Computed properties of Mg2Cd2SSe3 (P3m1)

The starting structure is that of CdSe (P6_3mc), with 1/4 of the Se replaced by S and 1/2 of the Cd replaced by Mg in one ordered arrangement.

How was it computed?
The geometry is from HSE06 (VASP, 450 eV cutoff) under symmetry constraints. Values from r2SCAN (VASP) and the machine-learned potential MACE-MPA-0 follow a separate relaxation.

Computing times, on virtual CPUs of a shared Intel Xeon server
Method | k-points | One run
HSE06 (VASP) | 3×3×1 | not given
r2SCAN (VASP) | 7×7×2 | not given
GLLB-SC (GPAW) | 7×7×2 | 59 s on 2 CPUs
MS1 (VASP) | 7×7×2 | not given
HSE12 (VASP) | 4×4×1 | not given
MACE-MPA-0 | n/a | under 1 s on 1 CPU
One run is the wall time to compute the 8-atom cell from scratch, at fixed geometry with those k-points, plus any analysis of its bands, orbitals and charges, which differs between methods. Semilocal runs correct the energies, forces and stresses of HSE06 (VASP) for a coarse k-mesh, and a single run's time leaves them out.

The formation energy's elemental references include the S8 molecule. The HSE06 k-mesh is coarse, which can put its gap about 0.1 eV off.

What does the calculation predict?
Band gap (eV): HSE06 gives 2.30, r2SCAN gives 1.80
Formation energy (eV/atom): HSE06 gives −1.092, r2SCAN gives −1.129, MACE-MPA-0 gives −0.958
Volume per atom (Å³): HSE06 gives 26.73, r2SCAN gives 26.65, MACE-MPA-0 gives 27.74
Bulk modulus (GPa): HSE06 gives 52, r2SCAN gives 53, MACE-MPA-0 gives 44
Harmonic-mean electron mass (m_e): r2SCAN gives 0.181

In HSE06 the gap is direct; the valence edge is mainly Se p; the conduction edge is mainly Cd s and Se s. Local-orbital PBEsol+D3(BJ) in the program GPAW disagrees on the band gap, giving 1.15 eV. All-electron PBEsol in the program FLEUR disagrees on the band gap, giving 1.17 eV.

What is known of its stability?
At 0 K, PBEsol in the program VASP finds no imaginary vibration at the zone centre.

Where are the atoms?
The crystal is trigonal (P3m1). Its primitive cell in POSCAR format:
Mg2Cd2SSe3
1.0
4.2412 0 0
-2.1206 3.673 0
0 0 13.7253
Mg S Se Cd
2 1 3 2
Direct
0.6667 0.3333 0.7554
0.3333 0.6667 0.0024
0.3333 0.6667 0.1808
0.6667 0.3333 0.4326
0.6667 0.3333 0.9429
0.3333 0.6667 0.6967
0.6667 0.3333 0.2382
0.3333 0.6667 0.5027